Relaxed structures: Sn5Ge4Si3

One point defect at a time was put into Sn5Ge4Si3: Si vacancy (next to 3 Ge and 1 Si); Ge vacancy (next to 2 Ge and 2 Si); Si-on-Sn antisite (next to 1 Ge, 1 Si and 2 Sn). The perfect cell has 36 atoms. Its lattice was held, and the atoms relaxed.

A neutral Si vacancy (next to 3 Ge and 1 Si) in Sn5Ge4Si3 (Cm), 36-atom cell, relaxed in r2SCAN:
35
Lattice="-7.8765 -6.3173 0.0048 7.8765 -6.3173 -0.0048 -2.7829 0 9.7406" pbc="T T T"
Ge -3.139 -6.305 0.366
Ge 4.737 -4.224 0.361
Sn 4.81 -8.423 0.847
Si 0.807 -10.569 0.911
Si 0.807 -6.277 0.911
Si 0.917 -2.106 0.886
Sn 0.947 -8.423 2.454
Sn -7.265 -6.366 2.488
Sn 0.611 -4.163 2.484
Sn -3.078 -10.641 2.988
Sn -3.078 -6.205 2.988
Sn 5.848 -6.911 3.617
Sn -2.028 -3.618 3.622
Sn -1.546 -8.423 3.806
Si 2.955 -8.423 4.288
Si -5.328 -6.316 4.33
Si 2.549 -4.213 4.326
Ge -5.41 -8.423 5.694
Ge 2.524 -6.339 5.67
Ge -5.353 -4.19 5.675
Ge -9.324 -6.344 6.222
Ge -1.447 -4.185 6.217
Ge -1.412 -8.423 6.397
Sn 0.069 -10.544 6.775
Sn 0.069 -6.302 6.775
Sn 0.036 -2.106 6.843
Ge 4.292 -6.279 7.536
Ge -3.585 -4.25 7.54
Ge -3.635 -8.423 7.57
Si -3.737 -10.524 8.973
Si -3.737 -6.322 8.973
Ge -3.684 -2.106 8.956
Sn -7.361 -8.423 9.586
Sn 0.428 -6.285 9.57
Sn -7.448 -4.243 9.574

A neutral Si vacancy (next to 3 Ge and 1 Si) in Sn5Ge4Si3 (Cm), 36-atom cell, relaxed in PBEsol:
35
Lattice="-7.8626 -6.2733 -0.0112 7.8626 -6.2733 0.0112 -2.7583 0 9.7183" pbc="T T T"
Ge -3.134 -6.26 0.353
Ge 4.729 -4.196 0.364
Si 0.802 -10.501 0.908
Sn 4.789 -8.364 0.921
Si 0.802 -6.228 0.908
Si 0.892 -2.091 0.898
Sn 0.984 -8.364 2.445
Sn -7.269 -6.315 2.49
Sn 0.593 -4.14 2.501
Sn -3.065 -10.538 2.969
Sn -3.065 -6.191 2.969
Sn 5.799 -6.86 3.621
Sn -2.063 -3.595 3.61
Sn -1.499 -8.364 3.807
Si 3.032 -8.364 4.238
Si -5.313 -6.275 4.31
Si 2.55 -4.18 4.321
Ge 2.561 -6.304 5.649
Ge -5.302 -4.151 5.638
Ge -5.388 -8.364 5.679
Ge -9.295 -6.287 6.18
Ge -1.432 -4.168 6.191
Ge -1.396 -8.364 6.398
Sn 0.107 -10.468 6.754
Sn 0.107 -6.261 6.754
Sn 0.041 -2.091 6.822
Ge 4.3 -6.236 7.538
Ge -3.562 -4.219 7.527
Ge -3.621 -8.364 7.553
Si -3.71 -10.449 8.951
Si -3.71 -6.28 8.951
Ge -3.683 -2.091 8.952
Sn -7.419 -4.203 9.539
Sn -7.351 -8.364 9.556
Sn 0.444 -6.253 9.55

A neutral Ge vacancy (next to 2 Ge and 2 Si) in Sn5Ge4Si3 (Cm), 36-atom cell, relaxed in r2SCAN:
35
Lattice="-7.8765 -6.3173 0.0048 7.8765 -6.3173 -0.0048 -2.7829 0 9.7406" pbc="T T T"
Ge -3.046 -6.317 0.147
Ge 4.852 -8.398 0.25
Ge 4.852 -4.237 0.25
Si 0.963 -6.317 0.645
Si 0.909 -10.574 0.679
Si 0.909 -2.061 0.679
Sn 0.919 -8.426 2.213
Sn 0.919 -4.209 2.213
Sn -7.36 -6.317 2.326
Sn -3.038 -6.317 2.763
Sn -2.689 -11.101 2.914
Sn -2.689 -1.533 2.914
Sn -1.548 -8.564 3.577
Sn -1.548 -4.071 3.577
Si 2.823 -8.357 4.088
Si -5.286 -6.317 4.098
Si 2.823 -4.278 4.088
Ge -5.247 -8.462 5.438
Ge -5.247 -4.173 5.438
Ge 2.544 -6.317 5.495
Sn -9.327 -6.317 5.613
Ge -1.319 -8.449 6.168
Ge -1.319 -4.185 6.168
Sn 0.203 -10.527 6.584
Sn 0.122 -6.317 6.573
Sn 0.203 -2.107 6.584
Ge 4.322 -6.317 7.346
Ge -3.529 -8.432 7.353
Ge -3.529 -4.202 7.353
Si -3.665 -10.538 8.757
Si -3.635 -6.317 8.752
Si -3.665 -2.097 8.757
Sn 0.598 -6.317 9.307
Sn -7.316 -8.421 9.385
Sn -7.316 -4.213 9.385

A neutral Ge vacancy (next to 2 Ge and 2 Si) in Sn5Ge4Si3 (Cm), 36-atom cell, relaxed in PBEsol:
35
Lattice="-7.8626 -6.2733 -0.0112 7.8626 -6.2733 0.0112 -2.7583 0 9.7183" pbc="T T T"
Ge -3.038 -6.273 0.136
Ge 4.84 -8.351 0.257
Ge 4.84 -4.196 0.257
Si 0.965 -6.273 0.643
Si 0.887 -10.513 0.696
Si 0.887 -2.034 0.696
Sn 0.927 -8.366 2.22
Sn 0.927 -4.181 2.22
Sn -7.397 -6.273 2.358
Sn -3.049 -6.273 2.747
Sn -2.66 -11.025 2.89
Sn -2.66 -1.522 2.89
Sn -1.542 -8.492 3.575
Sn -1.542 -4.054 3.575
Si 2.841 -8.304 4.08
Si -5.287 -6.273 4.09
Si 2.841 -4.242 4.08
Ge -5.214 -8.404 5.421
Ge -5.214 -4.143 5.421
Sn -9.295 -6.273 5.503
Ge 2.578 -6.273 5.488
Ge -1.303 -8.401 6.164
Ge -1.303 -4.146 6.164
Sn 0.148 -6.273 6.547
Sn 0.22 -10.477 6.57
Sn 0.22 -2.069 6.57
Ge -3.51 -8.373 7.342
Ge 4.355 -6.273 7.332
Ge -3.51 -4.174 7.342
Si -3.637 -10.467 8.735
Si -3.603 -6.273 8.734
Si -3.637 -2.08 8.735
Sn 0.618 -6.273 9.286
Sn -7.306 -8.356 9.357
Sn -7.306 -4.191 9.357

A neutral Si-on-Sn antisite (next to 1 Ge, 1 Si and 2 Sn) in Sn5Ge4Si3 (Cm), 36-atom cell, relaxed in r2SCAN:
36
Lattice="-7.8765 -6.3173 0.0048 7.8765 -6.3173 -0.0048 -2.7829 0 9.7406" pbc="T T T"
Ge -3.097 -6.325 0.266
Ge 4.779 -4.204 0.261
Ge 4.77 -8.423 0.449
Si 0.895 -10.546 0.748
Si 0.895 -6.301 0.748
Si 0.909 -2.106 0.756
Sn 0.866 -8.423 2.292
Sn -7.107 -6.331 2.33
Sn 0.77 -4.198 2.326
Sn -3.03 -10.53 2.871
Sn -3.03 -6.316 2.871
Si -3.037 -2.106 2.885
Sn -1.525 -8.423 3.72
Sn 6.2 -6.434 3.67
Sn -1.677 -4.094 3.675
Si 2.798 -8.423 4.108
Si -5.239 -6.325 4.204
Si 2.638 -4.204 4.2
Ge 2.558 -6.333 5.526
Ge -5.319 -4.196 5.531
Ge -5.36 -8.423 5.565
Ge -1.362 -8.423 6.299
Ge -9.251 -6.323 6.269
Ge -1.374 -4.206 6.265
Sn 0.141 -10.52 6.715
Sn 0.141 -6.326 6.715
Sn 0.114 -2.106 6.726
Ge -3.592 -8.423 7.447
Ge 4.281 -6.324 7.457
Ge -3.596 -4.205 7.462
Si -3.7 -10.528 8.853
Si -3.7 -6.318 8.853
Si -3.724 -2.106 8.912
Sn -7.343 -8.423 9.437
Sn 0.547 -6.323 9.456
Sn -7.33 -4.206 9.461

A neutral Si-on-Sn antisite (next to 1 Ge, 1 Si and 2 Sn) in Sn5Ge4Si3 (Cm), 36-atom cell, relaxed in PBEsol:
36
Lattice="-7.8626 -6.2733 -0.0112 7.8626 -6.2733 0.0112 -2.7583 0 9.7183" pbc="T T T"
Ge -3.084 -6.285 0.258
Ge 4.779 -4.171 0.269
Ge 4.769 -8.364 0.454
Si 0.892 -10.474 0.743
Si 0.892 -6.254 0.743
Si 0.903 -2.091 0.754
Sn 0.878 -8.364 2.287
Sn -7.09 -6.286 2.316
Sn 0.772 -4.17 2.327
Sn -3.023 -10.445 2.856
Sn -3.023 -6.284 2.856
Si -3.033 -2.091 2.862
Sn -1.495 -8.364 3.731
Sn 6.194 -6.389 3.684
Sn -1.668 -4.067 3.673
Si 2.8 -8.364 4.101
Si -5.227 -6.281 4.184
Si 2.636 -4.174 4.195
Ge -5.333 -8.364 5.542
Ge 2.577 -6.291 5.516
Ge -5.285 -4.164 5.505
Ge -9.233 -6.276 6.248
Ge -1.352 -8.364 6.309
Ge -1.37 -4.18 6.259
Sn 0.166 -10.451 6.698
Sn 0.166 -6.278 6.698
Sn 0.131 -2.091 6.704
Ge -3.584 -8.364 7.434
Ge -3.588 -4.173 7.449
Ge 4.275 -6.283 7.46
Si -3.67 -10.456 8.83
Si -3.67 -6.273 8.83
Si -3.696 -2.091 8.891
Sn -7.32 -8.364 9.399
Sn 0.563 -6.277 9.438
Sn -7.3 -4.178 9.427
